Relaxed structures: BaCu2P2

In BaCu2P2, every Cu atom was replaced by Ru, Ag or Au. Each began in the structure of BaCu2P2, and the atoms and the lattice relaxed within its symmetry.

BaCu2P2 (I4/mmm), relaxed in PBEsol:
{"group": "I4/mmm", "cell": {"a": 3.968, "c": 11.688}, "sites": [["Ba", "2a", 0, 0, 0], ["Cu", "4d", 0, 0.5, 0.25], ["P", "4e", 0, 0, 0.3542]]}

BaAg2P2 (I4/mmm), relaxed in PBEsol:
{"group": "I4/mmm", "cell": {"a": 4.446, "c": 10.3}, "sites": [["Ag", "4d", 0, 0.5, 0.25], ["Ba", "2a", 0, 0, 0], ["P", "4e", 0, 0, 0.3886]]}

BaAu2P2 (I4/mmm), unstable to distortion according to a learned potential, relaxed in PBEsol:
{"group": "I4/mmm", "cell": {"a": 4.546, "c": 9.873}, "sites": [["Au", "4d", 0, 0.5, 0.25], ["Ba", "2a", 0, 0, 0], ["P", "4e", 0, 0, 0.3851]]}

BaAg2P2 (I4/mmm), held on the lattice of BaCu2P2, relaxed in PBEsol:
{"group": "I4/mmm", "cell": {"a": 3.968, "c": 11.688}, "sites": [["Ag", "4d", 0, 0.5, 0.25], ["Ba", "2a", 0, 0, 0], ["P", "4e", 0, 0, 0.3862]]}

BaAg2P2 (I4/mmm), held on the lattice of BaCu2P2, relaxed in r2SCAN:
{"group": "I4/mmm", "cell": {"a": 3.997, "c": 12.051}, "sites": [["Ag", "4d", 0, 0.5, 0.25], ["Ba", "2a", 0, 0, 0], ["P", "4e", 0, 0, 0.3829]]}
